Cd6SeTe3S2 (C2)

This crystal was built from Ca6SeTe5 (C2/m) by replacing 40% of the Te by S in an ordered pattern, then replacing Ca by Cd.

Method
Our DFT code relaxed the cell in PBEsol, with our DFT code's soft PAW datasets, plane waves to 420 eV, Gaussian smearing of 0.1 eV. That geometry also served for r2SCAN (VASP). A copy was also relaxed with the machine-learned potential PET-MAD-S 1.6.

Computing times, on virtual CPUs of a shared Intel Xeon server
Method | k-points | One run
PBEsol (our DFT code) | 6×6×5 | 4.6 min on 2 CPUs
r2SCAN (VASP) | 6×6×5 | not given
PET-MAD-S 1.6 | n/a | 1.1 s on 1 CPU
One run is the wall time to compute the 12-atom cell from scratch, at fixed geometry with those k-points, plus any analysis of its bands, orbitals and charges, which differs between methods.

A machine-learned potential finds that this structure, once disturbed, distorts and gains at least 28 meV per atom. The formation energy's elemental references include the S8 molecule. The density of states is a broadened average over interpolated bands, and can be 20% or more from the value at the Fermi level itself.

Structure
Monoclinic, C2 (No. 5), with a = 7.027 Å, b = 12.406 Å, c = 7.045 Å, β = 110.6°
Cd 4c (0.243, 0.5216, 0.255), 4c (0.250, 0.3142, 0.748), 4c (0.257, 0.1609, 0.254)
Se 2b (0, 0.5132, 1/2)
Te 2a (0, 0.9882, 0), 2a (0, 0.3232, 0), 2b (0, 0.8485, 1/2)
S 2a (0, 0.6591, 0), 2b (0, 0.1746, 1/2)

Properties
Property | Method and value
Formation energy (eV/atom) | PBEsol gives −0.367, PET-MAD-S 1.6 gives −0.532
Volume per atom (Å³) | PBEsol gives 23.95, PET-MAD-S 1.6 gives 24.69
Density of states within 0.4 eV of E_F (states/eV per atom) | PBEsol gives 0.21, r2SCAN gives 0.12

It has no band gap in PBEsol.

Stability
At 0 K, PET-MAD-S 1.6 finds it unstable, with imaginary vibration at the zone centre (down to 38i cm⁻¹).